MgTiCo6C2 (P4/mmm)

The starting structure is that of ScCo3C (Pm-3m), with Sc replaced by equal parts of Mg and Ti in one ordered arrangement.

The geometry is from PBEsol (420 eV cutoff) under symmetry constraints. Values from the machine-learned potential MACE-MPA-0 and r2SCAN follow a separate relaxation.

Computing times, on virtual CPUs of a shared Intel Xeon (Granite Rapids) server
Method | k-points | One run
PBEsol | 9×9×5 | 54 s on 1 CPU
r2SCAN | 9×9×5 | 70 s on 1 CPU
MACE-MPA-0 | n/a | under 1 s on 1 CPU
One run is the wall time to compute the 10-atom cell from scratch, at fixed geometry with those k-points, plus any analysis of its bands, orbitals and charges, which differs between methods.

The density of states is a broadened average over interpolated bands, and can be 20% or more from the value at the Fermi level itself. The orbitals' densities at the program's own Fermi level add up to more than the PBEsol density of states. Two such values in three are over 10% too low, and some by half. The properties listed below are for a state with no moment on Co. The formation energy's elemental references include diamond-cubic C. The k-mesh alone can make changes of about 3% in the density of states, so its trend here is hardly resolved. A review of the runs doubts the density of states, as the average over energy may be far from the value at the Fermi level itself, and can even change the other way.

{"space_group": "P4/mmm (No. 123)", "abc_angstrom": [3.71, 3.71, 7.456], "angles": [90, 90, 90], "sites": [["C", "2h", 0.5, 0.5, 0.254], ["Mg", "1b", 0, 0, 0.5], ["Ti", "1a", 0, 0, 0], ["Co", "1c", 0.5, 0.5, 0], ["Co", "4i", 0, 0.5, 0.235], ["Co", "1d", 0.5, 0.5, 0.5]]}

At 0 K, PBEsol finds no imaginary vibration at the zone centre.

Property | PBEsol | MACE-MPA-0 | r2SCAN
Formation energy (eV/atom) | −0.242 | −0.176 | −0.058
Volume per atom (Å³) | 10.26 | 10.58 | 10.35
Bulk modulus (GPa) | 240 | 193 | 236
Density of states at E_F (states/eV per atom) | 0.44 | n/a | 0.43
Shear modulus (GPa) | 113 | 86 | 108
Highest phonon at Γ (cm⁻¹) | 760 | 614 | n/a

It has no band gap in PBEsol, and the states at the Fermi level are mainly Co d.